Relaxed structures: CoAl

One point defect at a time was put into CoAl: Co-on-Al antisite; Co vacancy; Al-on-Co antisite. The perfect cell has 32 atoms. Its lattice was held, and the atoms relaxed.

A neutral Co-on-Al antisite in CoAl (R-3m), 32-atom cell, spin-polarized, relaxed in PBEsol (VASP):
{"group": "R-3m", "cell": {"a": 10.726, "c": 11.512}, "sites": [["Al", "9e", 0, 0.5, 0], ["Al", "18f", 0, 0.2427, 0], ["Al", "18h", 0.0845, 0.1689, 0.6641], ["Co", "3a", 0, 0, 0], ["Co", "3b", 0, 0, 0.5], ["Co", "9d", 0, 0.5, 0.5], ["Co", "18g", 0, 0.2539, 0.5], ["Co", "18h", 0.0803, 0.1605, 0.1686]]}
